Relaxed structures: Sb2SeTe2

One point defect at a time was put into a sheet of Sb2SeTe2: Te-on-Se antisite; Sb vacancy (next to 6 Te). The perfect cell has 35 atoms. Its lattice was held, and the atoms relaxed.

A neutral Sb vacancy (next to 6 Te) in a sheet of Sb2SeTe2, 35-atom cell, spin-polarized, relaxed in PBEsol (VASP):
34
Lattice="-10.3885 3.5987 0 2.0777 -10.796 0 0 0 20.2452" pbc="T T F"
Te -2.116 -8.397 6.554
Te 0 -4.798 6.556
Te -6.214 -1.233 6.554
Te -2.058 -1.166 6.554
Te -8.188 -4.872 6.672
Te -4.281 -4.867 6.672
Te -8.308 2.542 6.672
Sb -2.137 -5.973 8.233
Sb -8.303 -2.463 8.233
Sb 0.051 -2.361 8.233
Sb 0.091 -9.573 8.258
Sb -4.18 -2.49 8.258
Sb -6.299 1.266 8.258
Te -8.215 -7.147 10.228
Te -4.247 -7.139 10.228
Te -6.238 -3.707 10.228
Te 0.018 -7.188 10.252
Te -2.078 -3.619 10.252
Te -8.328 0.011 10.252
Te -4.155 0 10.287
Sb -2.236 -8.346 12.131
Sb -6.197 -1.362 12.131
Sb -1.955 -1.087 12.131
Sb -8.355 -4.817 12.317
Sb -4.149 -4.75 12.317
Sb 0 -4.798 12.312
Sb -8.272 2.37 12.317
Se -0.008 -9.631 13.677
Se -6.233 -5.998 13.739
Se -2.094 -5.959 13.725
Se -8.336 -2.432 13.725
Se -4.181 -2.374 13.677
Se 0.042 -2.405 13.725
Se -6.199 1.21 13.677
